Relaxed structures: ZnAl2O4

In ZnAl2O4, one Zn atom in 8 was replaced by Ca, Sc or Zr. All runs used one cell of 56 atoms, in which the atoms and the lattice relaxed.

Ca substituting for Zn in ZnAl2O4 (Fd-3m), 1 in 8, relaxed in r2SCAN:
{"group": "P-43m", "cell": {"a": 8.126}, "sites": [["Al", "4e", 0.1241, 0.1241, 0.8759], ["Al", "12i", 0.1218, 0.3721, 0.6279], ["Ca", "1b", 0.5, 0.5, 0.5], ["O", "4e", 0.1104, 0.1104, 0.1104], ["O", "4e", 0.3506, 0.3506, 0.6494], ["O", "12i", 0.112, 0.3896, 0.3896], ["O", "12i", 0.1361, 0.1361, 0.6412], ["Zn", "3d", 0, 0, 0.5], ["Zn", "4e", 0.2485, 0.2485, 0.2485]]}

Ca substituting for Zn in ZnAl2O4 (Fd-3m), 1 in 8, relaxed in PBEsol:
{"group": "P-43m", "cell": {"a": 8.136}, "sites": [["Al", "4e", 0.1242, 0.1242, 0.8758], ["Al", "12i", 0.1218, 0.3722, 0.6278], ["Ca", "1b", 0.5, 0.5, 0.5], ["O", "4e", 0.1107, 0.1107, 0.1107], ["O", "4e", 0.3511, 0.3511, 0.6489], ["O", "12i", 0.1123, 0.3895, 0.3895], ["O", "12i", 0.1359, 0.1359, 0.6408], ["Zn", "3d", 0, 0, 0.5], ["Zn", "4e", 0.2486, 0.2486, 0.2486]]}

Ca substituting for Zn in ZnAl2O4 (Fd-3m), 1 in 8, relaxed in r2SCAN+rVV10:
{"group": "P-43m", "cell": {"a": 8.109}, "sites": [["Al", "4e", 0.1241, 0.1241, 0.8759], ["Al", "12i", 0.1218, 0.3721, 0.6279], ["Ca", "1b", 0.5, 0.5, 0.5], ["O", "4e", 0.1105, 0.1105, 0.1105], ["O", "4e", 0.3507, 0.3507, 0.6493], ["O", "12i", 0.1121, 0.3896, 0.3896], ["O", "12i", 0.136, 0.136, 0.6411], ["Zn", "3d", 0, 0, 0.5], ["Zn", "4e", 0.2486, 0.2486, 0.2486]]}

Sc substituting for Zn in ZnAl2O4 (Fd-3m), 1 in 8, relaxed in r2SCAN:
{"group": "P-43m", "cell": {"a": 8.127}, "sites": [["Al", "4e", 0.1246, 0.1246, 0.8754], ["Al", "12i", 0.1212, 0.3735, 0.6265], ["O", "4e", 0.1101, 0.1101, 0.1101], ["O", "4e", 0.3594, 0.3594, 0.6406], ["O", "12i", 0.112, 0.3901, 0.3901], ["O", "12i", 0.1395, 0.1395, 0.6397], ["Sc", "1b", 0.5, 0.5, 0.5], ["Zn", "3d", 0, 0, 0.5], ["Zn", "4e", 0.2483, 0.2483, 0.2483]]}

Sc substituting for Zn in ZnAl2O4 (Fd-3m), 1 in 8, relaxed in PBEsol:
{"group": "P-43m", "cell": {"a": 8.141}, "sites": [["Al", "4e", 0.1247, 0.1247, 0.8753], ["Al", "12i", 0.1211, 0.3737, 0.6263], ["O", "4e", 0.1104, 0.1104, 0.1104], ["O", "4e", 0.3606, 0.3606, 0.6394], ["O", "12i", 0.1124, 0.3899, 0.3899], ["O", "12i", 0.1396, 0.1396, 0.6392], ["Sc", "1b", 0.5, 0.5, 0.5], ["Zn", "3d", 0, 0, 0.5], ["Zn", "4e", 0.2483, 0.2483, 0.2483]]}

Sc substituting for Zn in ZnAl2O4 (Fd-3m), 1 in 8, relaxed in r2SCAN+rVV10:
{"group": "P-43m", "cell": {"a": 8.111}, "sites": [["Al", "4e", 0.1246, 0.1246, 0.8754], ["Al", "12i", 0.1212, 0.3735, 0.6265], ["O", "4e", 0.1103, 0.1103, 0.1103], ["O", "4e", 0.3593, 0.3593, 0.6407], ["O", "12i", 0.1122, 0.39, 0.39], ["O", "12i", 0.1393, 0.1393, 0.6396], ["Sc", "1b", 0.5, 0.5, 0.5], ["Zn", "3d", 0, 0, 0.5], ["Zn", "4e", 0.2483, 0.2483, 0.2483]]}

Zr substituting for Zn in ZnAl2O4 (Fd-3m), 1 in 8, spin-polarized, relaxed in r2SCAN:
{"group": "P-43m", "cell": {"a": 8.138}, "sites": [["Al", "4e", 0.1241, 0.1241, 0.8759], ["Al", "12i", 0.1209, 0.3723, 0.6277], ["O", "4e", 0.1102, 0.1102, 0.1102], ["O", "4e", 0.3511, 0.3511, 0.6489], ["O", "12i", 0.1121, 0.3899, 0.3899], ["O", "12i", 0.1367, 0.1367, 0.641], ["Zn", "3d", 0, 0, 0.5], ["Zn", "4e", 0.2482, 0.2482, 0.2482], ["Zr", "1b", 0.5, 0.5, 0.5]]}

Zr substituting for Zn in ZnAl2O4 (Fd-3m), 1 in 8, spin-polarized, relaxed in PBEsol:
{"group": "P-43m", "cell": {"a": 8.156}, "sites": [["Al", "4e", 0.1243, 0.1243, 0.8757], ["Al", "12i", 0.1202, 0.3726, 0.6274], ["O", "4e", 0.1103, 0.1103, 0.1103], ["O", "4e", 0.3542, 0.3542, 0.6458], ["O", "12i", 0.1127, 0.39, 0.39], ["O", "12i", 0.1377, 0.1377, 0.6403], ["Zn", "3d", 0, 0, 0.5], ["Zn", "4e", 0.248, 0.248, 0.248], ["Zr", "1b", 0.5, 0.5, 0.5]]}

Zr substituting for Zn in ZnAl2O4 (Fd-3m), 1 in 8, spin-polarized, relaxed in r2SCAN+rVV10:
{"group": "P-43m", "cell": {"a": 8.121}, "sites": [["Al", "4e", 0.1241, 0.1241, 0.8759], ["Al", "12i", 0.1209, 0.3723, 0.6277], ["O", "4e", 0.1103, 0.1103, 0.1103], ["O", "4e", 0.3511, 0.3511, 0.6489], ["O", "12i", 0.1122, 0.3898, 0.3898], ["O", "12i", 0.1366, 0.1366, 0.641], ["Zn", "3d", 0, 0, 0.5], ["Zn", "4e", 0.2482, 0.2482, 0.2482], ["Zr", "1b", 0.5, 0.5, 0.5]]}
